Relaxed structures: Pb3Se2Te

In Pb3Se2Te, one Pb atom in 15 (site 2 of 2) was replaced by Na or Ga. All runs used one cell of 30 atoms, in which the atoms and the lattice relaxed.

Na substituting for Pb (site 2 of 2) in Pb3Se2Te (C2/m), 1 in 15, relaxed in PBE (Quantum ESPRESSO):
{"group": "C2/m", "cell": {"a": 14.786, "b": 13.384, "c": 10.919, "beta": 119.23}, "sites": [["Na", "2d", 0, 0.5, 0.5], ["Pb", "4h", 0, 0.1795, 0.5], ["Pb", "4i", 0.1025, 0, 0.9076], ["Pb", "4i", 0.1989, 0.5, 0.3024], ["Pb", "8j", 0.099, 0.3241, 0.8956], ["Pb", "8j", 0.2014, 0.176, 0.3024], ["Se", "4g", 0, 0.1629, 0], ["Se", "8j", 0.1018, 0.335, 0.398], ["Se", "8j", 0.2002, 0.1631, 0.7994], ["Te", "2b", 0, 0.5, 0], ["Te", "4i", 0.0984, 0, 0.402], ["Te", "4i", 0.1951, 0.5, 0.7973]]}

Ga substituting for Pb (site 2 of 2) in Pb3Se2Te (C2/m), 1 in 15, spin-polarized, relaxed in PBE (Quantum ESPRESSO):
30
Lattice="6.7028 3.1487 -6.7913 6.7028 3.1487 6.7913 8.9136 -6.248 0" pbc="T T T"
Se 11.199 0.025 -4.645
Pb 6.679 3.123 -4.316
Se 9 -3.084 -2.373
Se 13.378 -3.11 -2.262
Pb 4.43 -0.058 -2.346
Pb 8.934 0.012 -2.322
Pb 17.818 0.06 -2.322
Se 8.919 3.16 -2.326
Se 13.374 3.182 -2.262
Pb 13.376 0.036 -2.245
Te 6.665 -0.386 -0.144
Te 15.622 -0.092 -0.053
Te 2.217 0.011 -0.076
Te 11.13 0.164 -0.053
Te 20.088 0.458 -0.144
Pb 11.105 -3.064 0.056
Pb 6.669 2.988 0.09
Pb 15.648 3.136 0.056
Pb 11.17 3.332 0.09
Ga 6.673 -3.113 0.685
Se 8.851 -3.102 2.146
Se 13.367 -3.101 2.108
Se 8.919 3.16 2.112
Se 13.386 3.173 2.108
Pb 4.457 0.049 2.475
Pb 8.891 0.049 2.471
Pb 13.376 0.036 2.5
Pb 17.861 0.023 2.471
Pb 15.62 -3.019 4.445
Se 11.05 0.007 4.418
